Crystal record: Li2SrSe2 (P-3m1)

The starting structure is a calculated one, made by putting other elements into a structure from the Materials Project or the Crystallography Open Database and relaxing it with the learned potential PET-OMat.

r2SCAN: meta-GGA DFT (VASP), gave the structure
G0W0@r2SCAN: many-body GW (VASP), at the r2SCAN geometry

Computing times, on virtual CPUs of a shared AMD EPYC server
Method | k-points | One run
r2SCAN (VASP) | 7×7×4 | not given
SCAN (GPAW) | 7×7×4 | 57 s on 2 CPUs
mBEEF (VASP) | 7×7×4 | not given
DD-r2SCANH (VASP) | 4×4×2 | not given
HSE06 (VASP) | 4×4×2 | not given
G0W0@r2SCAN (VASP) | 4×4×2 | not given
evGW0@PBEsol (VASP) | 4×4×2 | not given
G0W0+BSE (VASP) | 8×8×4 | not given
One run is the wall time to compute the 5-atom cell from scratch, at fixed geometry with those k-points, plus any analysis of its bands, orbitals and charges, which differs between methods. One run of DD-r2SCANH (VASP) leaves out the run for its permittivity. The time of a method with +BSE in its name includes its semilocal bands and screening, but not the run whose gap it borrows.

The G0W0@r2SCAN gap is rough, as its basis and k-mesh aren't fully converged. For the thermal conductivity, force constants were fitted to randomly displaced supercells, with k-meshes of their own, for the phonons' Boltzmann equation with three-phonon, four-phonon and isotope scattering. The crystal is perfect, ordered and at its 0 K volume, and conduction and scattering by electrons are left out. With r2SCAN or PBEsol, half of about 90 measured crystals came within a fifth and nine in ten within a factor of 2, not counting the softest and most anharmonic, for which no value is given. Where no program gave Born charges under r2SCAN, PBEsol's were used, which in eleven tests changed a value by up to 4%. A learned potential lacks long-range dipole forces, and is typically 10 to 25% from DFT.

The crystal is trigonal, P-3m1 (No. 164), with a = 4.329 Å, c = 7.148 Å. Its sites are Li 2d (1/3, 2/3, 0.381); Se 2d (2/3, 1/3, 0.260); Sr 1a (0, 0, 0).

At 0 K, PBEsol in the program GPAW finds no imaginary vibration at the zone centre.

Band gap (eV): r2SCAN gives 3.39, G0W0@r2SCAN gives 4.63
Formation energy (eV/atom): r2SCAN gives −1.812
Volume per atom (Å³): r2SCAN gives 23.20
Mean lattice thermal conductivity at 300 K (W/(m K)): r2SCAN gives 6.99

In r2SCAN the gap is indirect; the valence edge is mainly Se p; the conduction edge is mainly Sr d. The self-consistent evGW0@PBEsol in the program VASP gives a band gap of 4.52 eV. Excitons were added by the Bethe-Salpeter equation (G0W0+BSE, in VASP), on r2SCAN bands moved rigidly to the gap of G0W0@r2SCAN. The equation's k-mesh and limited bands can put its refractive index 5% off, or 10% near the absorption edge. Too narrow a borrowed gap puts the excitons too low by as much, and an index too high. In G0W0+BSE, the mean refractive index at 589 nm is 2.25.